Monoclinic Ni2NbAsO7 from first principles

The starting structure is that of Mn2VPO7 (Cm), with Mn replaced by Ni, P replaced by As, and V replaced by Nb.

VASP relaxed the atoms and the lattice in PBE+U, with PBE PAW potentials (O, Ni_pv, As, Nb_pv), a 520 eV cutoff, Gaussian smearing of 0.05 eV, U = 6.2 eV on Ni d and 5×5×2 k-points along the computed cell's own vectors. r2SCAN was run once at that geometry, with no U, from the same starting spins. The spins are collinear and spin–orbit coupling is left out, so no moment has an orbital part. An atom's moment is the part within a sphere round it, so the atoms' moments needn't add up to the cell's. In a test, such moments on V to Ni lay typically 0.2 to 0.4 μB from measured ordered moments. In a test, a search of spin orders like the one below ended with antiparallel spins for three in four known antiferromagnets, and with parallel ones for seven in eight ferromagnets.

Computing times, on virtual CPUs of a shared server
Method | k-points | Work | Runs | Total CPU time
PBE+U (VASP) | 5×5×2 | 1 cell of 22 atoms, relaxed | 8 | 3.6 h
r2SCAN (VASP) | 5×5×2 | 1 cell of 22 atoms, fixed geometry | 1 | 47 min
A total includes any relaxation, mostly from another method's geometry, and further runs for band edges, spin states, other properties or references, whose cells and meshes can differ.

The PBE+U formation energy is against the pure elements, each relaxed by the same method but with no U on Ni. It includes the fitted corrections of Wang et al. (2021) that the Materials Project uses: −0.687 eV for each O and −2.541 eV for each Ni. In a test on known compounds, such values lay typically 0.05 eV per atom from measured enthalpies, and over 0.18 in one case of ten. It doesn't show whether the crystal is stable against other compounds.

The crystal is monoclinic (Cm). Its 22-atom cell in extended XYZ format, in Å:
22
Lattice="3.1802 -4.432 0.0553 3.1802 4.432 0.0553 -1.9173 0 10.1104" pbc="T T T"
O 0.728 0 2.978
O 0.324 0 0.138
O 3.096 0 4.082
O 1.793 -2.901 2.403
O 1.793 2.901 2.403
O 2.384 -1.511 0.395
O 2.384 1.511 0.395
O -0.23 0 8.033
O -0.634 0 5.193
O 2.138 0 9.138
O 0.835 -2.901 7.458
O 0.835 2.901 7.458
O 1.425 -1.511 5.45
O 1.425 1.511 5.45
Ni 3.72 2.756 1.44
Ni 3.72 -2.756 1.44
Ni 2.761 2.756 6.496
Ni 2.761 -2.756 6.496
As 1.403 0 4.608
As 0.445 0 9.663
Nb 4.873 0 3.505
Nb 3.915 0 8.56

Spin moments in μB, in the same order of atoms:
PBE+U: 0.00 0.00 0.00 0.00 0.00 0.01 −0.01 0.00 0.00 0.00 0.00 0.00 −0.01 0.01 1.80 −1.80 −1.80 1.80 0.00 0.00 0.00 0.00
r2SCAN: 0.00 0.00 0.00 0.00 0.00 0.02 −0.02 0.00 0.00 0.00 0.00 0.00 −0.02 0.02 1.70 −1.70 −1.70 1.70 0.00 0.00 0.00 0.00

Property | Method and value
Net spin moment of the 22-atom cell | PBE+U gives 0.00 μB, r2SCAN gives 0.00 μB
Formation energy | PBE+U gives −1.952 eV/atom
Volume | PBE+U gives 13.00 Å³ per atom

In PBE+U the state given has antiparallel spins that cancel, and a gap at the computed k-points. Its spins started with sizes of 3 μB on Ni. The cell was doubled to hold this order. The crystal was first relaxed from a start with parallel spins, and two other patterns of signs were then tried at that geometry. The lower lay 6 meV per atom of Ni below the first state, so it was relaxed in its turn and is the one given. The first had parallel spins, with a net moment of 8.00 μB for this cell. So small a difference leaves the true order open. The relaxation kept the symmetry of the atoms and their starting spins. Any distortions of under 0.02 Å were then averaged out.